Relaxed structures: Si7C3Ge4

One point defect at a time was put into Si7C3Ge4: Ge-on-Si antisite (site 3 of 7); Si vacancy (site 7 of 7). The perfect cell has 42 atoms. Its lattice was held, and the atoms relaxed.

Si7C3Ge4 (Cm), relaxed in r2SCAN:
{"group": "Cm", "cell": {"a": 11.778, "b": 3.531, "c": 10.727, "beta": 95.6}, "sites": [["C", "2a", 0.0362, 0.5, 0.9127], ["C", "2a", 0.0975, 0, 0.1694], ["C", "2a", 0.3975, 0, 0.3082], ["Ge", "2a", 0.1809, 0.5, 0.4305], ["Ge", "2a", 0.2499, 0, 0.7592], ["Ge", "2a", 0.3197, 0.5, 0.0487], ["Ge", "2a", 0.468, 0.5, 0.6115], ["Si", "2a", 0.0149, 0, 0.005], ["Si", "2a", 0.0507, 0.5, 0.2506], ["Si", "2a", 0.155, 0, 0.5603], ["Si", "2a", 0.1889, 0.5, 0.873], ["Si", "2a", 0.2708, 0, 0.1711], ["Si", "2a", 0.3739, 0.5, 0.3978], ["Si", "2a", 0.4462, 0, 0.752]]}

Si7C3Ge4 (Cm), relaxed in PBEsol:
{"group": "Cm", "cell": {"a": 11.757, "b": 3.493, "c": 10.751, "beta": 95.58}, "sites": [["C", "2a", 0.036, 0.5, 0.9146], ["C", "2a", 0.0967, 0, 0.1695], ["C", "2a", 0.3977, 0, 0.308], ["Ge", "2a", 0.1807, 0.5, 0.4275], ["Ge", "2a", 0.2506, 0, 0.7585], ["Ge", "2a", 0.3205, 0.5, 0.0492], ["Ge", "2a", 0.4675, 0.5, 0.6109], ["Si", "2a", 0.0156, 0, 0.005], ["Si", "2a", 0.0495, 0.5, 0.2482], ["Si", "2a", 0.1555, 0, 0.5599], ["Si", "2a", 0.1886, 0.5, 0.8747], ["Si", "2a", 0.2691, 0, 0.1736], ["Si", "2a", 0.3746, 0.5, 0.3962], ["Si", "2a", 0.4474, 0, 0.7544]]}

A neutral Ge-on-Si antisite (site 3 of 7) in Si7C3Ge4 (Cm), 42-atom cell, relaxed in r2SCAN:
42
Lattice="-5.8889 -5.2959 -0.0067 -5.8889 5.2959 -0.0067 1.0584 0 -10.6745" pbc="T T T"
C -5.344 -3.521 -9.756
C -5.377 0 -9.805
C -5.344 3.521 -9.756
Si -1.293 -1.771 -9.328
Si -7.199 0 -9.341
Si -1.293 1.771 -9.328
Ge -8.026 -1.765 -8.121
Ge -2.082 0 -8.103
Ge -8.026 1.765 -8.121
Si -4.455 -3.532 -8.04
Ge -4.437 0 -8
Si -4.455 3.532 -8.04
Ge -4.88 -1.811 -6.502
Ge -10.74 0 -6.54
Ge -4.88 1.811 -6.502
Si -7.138 -1.769 -5.989
Si -1.216 0 -5.971
Si -7.138 1.769 -5.989
Ge -1.681 -1.763 -4.594
Ge -7.562 0 -4.604
Ge -1.681 1.763 -4.594
Si -9.868 0 -4.252
Si -3.986 -1.768 -4.238
Si -3.986 1.768 -4.238
C -4.356 -3.531 -3.289
C -4.359 0 -3.291
C -4.356 3.531 -3.289
Si -6.223 -3.531 -2.683
Si -6.223 0 -2.683
Si -6.223 3.531 -2.683
Si -8.898 -1.766 -1.833
C -6.861 -1.769 -1.826
Si -3.006 0 -1.83
C -0.972 0 -1.813
Si -8.898 1.766 -1.833
C -6.861 1.769 -1.826
Ge -3.715 -1.762 -0.525
Ge -9.61 0 -0.537
Ge -3.715 1.762 -0.525
Si -6.063 -1.755 -0.073
Si -0.171 0 -0.059
Si -6.063 1.755 -0.073

A neutral Ge-on-Si antisite (site 3 of 7) in Si7C3Ge4 (Cm), 42-atom cell, relaxed in PBEsol:
42
Lattice="-5.8784 -5.2401 -0.0066 -5.8784 5.2401 -0.0066 1.0568 0 -10.6985" pbc="T T T"
C -5.33 -3.484 -9.8
C -5.363 0 -9.843
C -5.33 3.484 -9.8
Si -1.285 -1.756 -9.369
Si -7.182 0 -9.378
Si -1.285 1.756 -9.369
Si -4.459 -3.497 -8.087
Ge -8.022 -1.746 -8.128
Ge -2.081 0 -8.116
Ge -8.022 1.746 -8.128
Si -4.459 3.497 -8.087
Ge -4.438 0 -8.042
Ge -4.867 -1.799 -6.509
Ge -10.713 0 -6.546
Ge -4.867 1.799 -6.509
Si -7.132 -1.751 -5.996
Si -1.218 0 -5.979
Si -7.132 1.751 -5.996
Ge -1.679 -1.744 -4.571
Ge -7.548 0 -4.582
Ge -1.679 1.744 -4.571
Si -3.99 -1.75 -4.229
Si -9.858 0 -4.241
Si -3.99 1.75 -4.229
C -4.35 -3.495 -3.294
C -4.355 0 -3.296
C -4.35 3.495 -3.294
Si -6.2 -3.494 -2.664
Si -6.201 0 -2.664
Si -6.2 3.494 -2.664
Si -8.86 -1.748 -1.862
Si -2.979 0 -1.862
Si -8.86 1.748 -1.862
C -6.84 -1.75 -1.831
C -0.96 0 -1.818
C -6.84 1.75 -1.831
Ge -3.718 -1.742 -0.532
Ge -9.602 0 -0.542
Ge -3.718 1.742 -0.532
Si -6.061 -1.737 -0.073
Si -0.18 0 -0.059
Si -6.061 1.737 -0.073

A neutral Si vacancy (site 7 of 7) in Si7C3Ge4 (Cm), 42-atom cell, relaxed in r2SCAN (doubtful: the result may have an error that comes from the set-up or the analysis):
41
Lattice="-5.8889 -5.2959 -0.0067 -5.8889 5.2959 -0.0067 1.0584 0 -10.6745" pbc="T T T"
C -5.315 -3.526 -9.75
C -5.336 0 -9.712
C -5.315 3.526 -9.75
Si -1.293 -1.717 -9.428
Si -1.293 1.717 -9.428
Si -7.149 0 -9.281
Ge -8.023 -1.821 -8.15
Ge -8.023 1.821 -8.15
Ge -2.116 0 -8.089
Si -4.45 -3.509 -8.041
Si -4.445 0 -8.018
Si -4.45 3.509 -8.041
Ge -4.878 -1.773 -6.486
Ge -10.757 0 -6.526
Ge -4.878 1.773 -6.486
Si -7.153 -1.834 -5.981
Si -1.225 0 -5.973
Si -7.153 1.834 -5.981
Ge -7.667 0 -4.684
Ge -1.707 -1.711 -4.516
Ge -1.707 1.711 -4.516
Si -4.04 -1.676 -4.178
Si -9.932 0 -4.221
Si -4.04 1.676 -4.178
C -4.691 0 -3.485
C -4.355 -3.474 -3.278
C -4.355 3.474 -3.278
Si -6.369 0 -2.711
Si -6.191 -3.614 -2.617
Si -6.191 3.614 -2.617
Si -8.906 -1.925 -1.824
C -6.902 -1.803 -1.802
C -0.575 0 -1.755
C -6.902 1.803 -1.802
Si -8.906 1.925 -1.824
Ge -3.692 -1.33 -0.666
Ge -3.692 1.33 -0.666
Ge -9.506 0 -0.501
Si -6.032 -1.732 -0.075
Si -6.032 1.732 -0.075
Si -0.032 0 -0.02

A neutral Si vacancy (site 7 of 7) in Si7C3Ge4 (Cm), 42-atom cell, relaxed in PBEsol (doubtful: the result may have an error that comes from the set-up or the analysis):
41
Lattice="-5.8784 -5.2401 -0.0066 -5.8784 5.2401 -0.0066 1.0568 0 -10.6985" pbc="T T T"
C -5.294 -3.482 -9.791
C -5.313 0 -9.754
C -5.294 3.482 -9.791
Si -1.284 -1.706 -9.492
Si -1.284 1.706 -9.492
Si -7.123 0 -9.31
Ge -8.009 -1.812 -8.158
Ge -8.009 1.812 -8.158
Si -4.449 -3.465 -8.082
Si -4.438 0 -8.063
Ge -2.114 0 -8.121
Si -4.449 3.465 -8.082
Ge -4.854 -1.752 -6.479
Ge -10.744 0 -6.535
Ge -4.854 1.752 -6.479
Si -7.14 -1.819 -5.99
Si -1.239 0 -5.995
Si -7.14 1.819 -5.99
Ge -7.677 0 -4.661
Ge -1.709 -1.69 -4.489
Ge -1.709 1.69 -4.489
Si -4.042 -1.658 -4.154
Si -9.945 0 -4.217
Si -4.042 1.658 -4.154
C -4.683 0 -3.46
C -4.357 -3.444 -3.282
C -4.357 3.444 -3.282
Si -6.366 0 -2.7
Si -6.177 -3.569 -2.596
Si -6.177 3.569 -2.596
Si -8.875 -1.904 -1.85
C -6.881 -1.783 -1.807
C -6.881 1.783 -1.807
Si -8.875 1.904 -1.85
C -0.599 0 -1.741
Ge -3.678 -1.295 -0.714
Ge -3.678 1.295 -0.714
Ge -9.487 0 -0.503
Si -6.012 -1.717 -0.082
Si -6.012 1.717 -0.082
Si -0.031 0 -0.014
